Relaxed structures: SnSi2Ge3

One point defect at a time was put into SnSi2Ge3: Sn-on-Si antisite (next to 2 Ge, 1 Si and 1 Sn); Si-on-Ge antisite (next to 1 Ge, 1 Si and 2 Sn). The perfect cell has 36 atoms. Its lattice was held, and the atoms relaxed.

A neutral Sn-on-Si antisite (next to 2 Ge, 1 Si and 1 Sn) in SnSi2Ge3 (Cm), 36-atom cell, relaxed in PBEsol (Quantum ESPRESSO):
36
Lattice="4.2679 6.0695 5.1872 -4.2679 6.0695 -5.1872 -4.8701 0 10.3683" pbc="T T T"
Si -2.949 6.07 -3.062
Sn -5.401 6.07 -2.496
Ge -1.735 6.07 -1.013
Sn -2.427 4.044 0.457
Sn -2.427 8.095 0.457
Si 1.162 4.03 2.141
Si -5.546 6.07 2.149
Si 1.162 8.109 2.141
Si -1.119 4.077 2.696
Si -7.819 6.07 2.694
Si -1.119 8.062 2.696
Ge -1.823 2.156 3.946
Ge -1.804 6.07 3.854
Ge -1.823 9.983 3.946
Ge 2.485 4.022 4.121
Ge -4.232 6.07 4.142
Ge 2.485 8.117 4.121
Sn 1.749 6.07 5.501
Sn -4.862 4.054 5.647
Sn -4.862 8.086 5.647
Ge -0.75 2.045 6.137
Ge -0.801 6.07 6.093
Ge -0.75 10.094 6.137
Si -1.263 4.055 7.369
Si -1.263 8.084 7.369
Si -3.549 4.05 7.883
Si -3.549 8.089 7.883
Ge -4.212 2.02 9.039
Ge -4.212 10.119 9.039
Ge -4.18 6.07 9.071
Ge 0.03 4.037 9.375
Ge 0.03 8.102 9.375
Sn -0.581 6.07 10.85
Ge -3.172 2.029 11.26
Ge -3.172 6.07 11.302
Ge -3.172 10.11 11.26

A neutral Si-on-Ge antisite (next to 1 Ge, 1 Si and 2 Sn) in SnSi2Ge3 (Cm), 36-atom cell, relaxed in PBEsol (Quantum ESPRESSO):
36
Lattice="4.2679 6.0695 5.1872 -4.2679 6.0695 -5.1872 -4.8701 0 10.3683" pbc="T T T"
Si -3.08 6.07 -2.995
Si -5.374 6.07 -2.485
Si -1.778 6.07 -1.029
Sn -2.42 4.071 0.439
Sn -2.42 8.068 0.439
Si 1.165 4.048 2.16
Si -5.54 6.07 2.152
Si 1.165 8.091 2.16
Si -1.12 4.049 2.688
Si -7.823 6.07 2.692
Si -1.12 8.09 2.688
Ge -1.779 2.025 3.861
Ge -1.779 6.07 3.864
Ge -1.779 10.114 3.861
Ge 2.486 4.045 4.16
Ge -4.219 6.07 4.155
Ge 2.486 8.094 4.16
Sn -4.86 4.043 5.643
Sn -4.86 8.096 5.643
Sn 1.847 6.07 5.653
Ge -0.753 2.024 6.1
Ge -0.754 6.07 6.104
Ge -0.753 10.115 6.1
Si -1.272 4.047 7.344
Si -1.272 8.092 7.344
Si -3.558 4.046 7.886
Si -3.558 8.093 7.886
Ge -4.213 2.02 9.057
Ge -4.25 6.07 9.051
Ge -4.213 10.119 9.057
Ge 0.051 4.048 9.34
Ge 0.051 8.091 9.34
Sn -0.601 6.07 10.828
Ge -3.187 2.02 11.298
Ge -3.201 6.07 11.282
Ge -3.187 10.119 11.298
